Relaxed structures: GdPdIn

Films of GdPdIn with (10-10) faces were cut to different thicknesses. Each has the bulk's composition, and bare surfaces. The in-plane lattice was held at the bulk's, and all atoms relaxed.

GdPdIn (P-62m), spin-polarized, relaxed in PBEsol:
{"group": "P-62m", "cell": {"a": 7.588, "c": 3.887}, "sites": [["Gd", "3f", 0, 0.4099, 0], ["In", "3g", 0, 0.7435, 0.5], ["Pd", "1a", 0, 0, 0], ["Pd", "2d", "1/3", "2/3", 0.5]]}

GdPdIn (P-62m), spin-polarized, relaxed in r2SCAN:
{"group": "P-62m", "cell": {"a": 7.68, "c": 3.912}, "sites": [["Gd", "3f", 0, 0.4093, 0], ["In", "3g", 0, 0.7444, 0.5], ["Pd", "1a", 0, 0, 0], ["Pd", "2d", "1/3", "2/3", 0.5]]}

The (10-10) surface of GdPdIn (P-62m), 6.6 Å film, spin-polarized, relaxed in PBEsol:
9
Lattice="7.5877 0 0 0 3.8869 0 0 0 18.3868" pbc="T T F"
Gd 5.435 0 6.697
Pd 7.566 1.943 7.197
In 2.779 1.943 7.341
Gd 0.71 0 9.193
Pd 3.778 0 9.193
In 5.685 1.943 9.193
In 2.779 1.943 11.046
Pd 7.566 1.943 11.19
Gd 5.435 0 11.69

The (10-10) surface of GdPdIn (P-62m), 6.6 Å film, spin-polarized, relaxed in r2SCAN:
9
Lattice="7.6797 0 0 0 3.9119 0 0 0 18.3868" pbc="T T F"
Gd 5.499 0 6.671
Pd 7.66 1.956 7.173
In 2.808 1.956 7.334
Gd 0.736 0 9.193
Pd 3.818 0 9.193
In 5.751 1.956 9.193
In 2.808 1.956 11.053
Pd 7.66 1.956 11.214
Gd 5.499 0 11.716

The (10-10) surface of GdPdIn (P-62m), 13.1 Å film, spin-polarized, relaxed in PBEsol:
18
Lattice="7.5877 0 0 0 3.8869 0 0 0 24.9579" pbc="T T F"
Gd 5.385 0 6.734
In 2.737 1.943 7.245
Pd 7.522 1.943 7.206
Pd 3.782 0 9.12
Gd 0.712 0 9.19
In 5.718 1.943 9.31
In 2.868 1.943 10.854
Pd 0.046 1.943 11.378
Gd 5.374 0 11.919
Gd 1.58 0 13.039
Pd 3.84 1.943 13.58
In 6.661 1.943 14.104
In 1.924 1.943 15.647
Gd 4.506 0 15.768
Pd 7.576 0 15.838
In 6.531 1.943 17.713
Pd 3.729 1.943 17.752
Gd 1.591 0 18.224

The (10-10) surface of GdPdIn (P-62m), 13.1 Å film, spin-polarized, relaxed in r2SCAN:
18
Lattice="7.6797 0 0 0 3.9119 0 0 0 24.9579" pbc="T T F"
Gd 5.448 0 6.672
Pd 7.615 1.956 7.135
In 2.764 1.956 7.229
Gd 0.724 0 9.15
Pd 3.836 0 9.092
In 5.788 1.956 9.267
In 2.903 1.956 10.826
Pd 0.039 1.956 11.368
Gd 5.442 0 11.913
Gd 1.602 0 13.045
Pd 3.879 1.956 13.59
In 6.743 1.956 14.132
In 1.948 1.956 15.691
Gd 4.563 0 15.808
Pd 7.676 0 15.866
In 6.604 1.956 17.729
Pd 3.775 1.956 17.823
Gd 1.608 0 18.286

The (10-10) surface of GdPdIn (P-62m), 19.7 Å film, spin-polarized, relaxed in PBEsol:
27
Lattice="7.5877 0 0 0 3.8869 0 0 0 31.5291" pbc="T T F"
Gd 5.368 0 6.74
Pd 7.509 1.943 7.208
In 2.726 1.943 7.253
Pd 3.768 0 9.129
Gd 0.696 0 9.196
In 5.704 1.943 9.313
In 2.842 1.943 10.859
Pd 0.031 1.943 11.383
Gd 5.364 0 11.921
Gd 1.58 0 13.072
Pd 3.825 1.943 13.585
In 6.654 1.943 14.077
Pd 0.027 0 15.765
Gd 4.51 0 15.765
In 1.969 1.943 15.765
In 6.654 1.943 17.452
Pd 3.825 1.943 17.944
Gd 1.58 0 18.457
Gd 5.364 0 19.608
Pd 0.031 1.943 20.146
In 2.842 1.943 20.67
In 5.704 1.943 22.216
Gd 0.696 0 22.333
Pd 3.768 0 22.4
In 2.726 1.943 24.276
Pd 7.509 1.943 24.321
Gd 5.368 0 24.789

The (10-10) surface of GdPdIn (P-62m), 19.7 Å film, spin-polarized, relaxed in r2SCAN:
27
Lattice="7.6797 0 0 0 3.9119 0 0 0 31.5291" pbc="T T F"
Gd 5.447 0 6.625
Pd 7.61 1.956 7.092
In 2.761 1.956 7.203
Gd 0.707 0 9.117
Pd 3.823 0 9.059
In 5.776 1.956 9.217
In 2.87 1.956 10.791
Pd 0.02 1.956 11.33
Gd 5.42 0 11.861
Gd 1.599 0 13.041
Pd 3.866 1.956 13.553
In 6.732 1.956 14.062
Pd 0.027 0 15.765
Gd 4.563 0 15.765
In 1.985 1.956 15.765
In 6.732 1.956 17.467
Pd 3.866 1.956 17.976
Gd 1.599 0 18.488
Gd 5.42 0 19.668
Pd 0.02 1.956 20.199
In 2.87 1.956 20.738
In 5.776 1.956 22.312
Gd 0.707 0 22.412
Pd 3.823 0 22.47
In 2.761 1.956 24.327
Pd 7.61 1.956 24.437
Gd 5.447 0 24.904
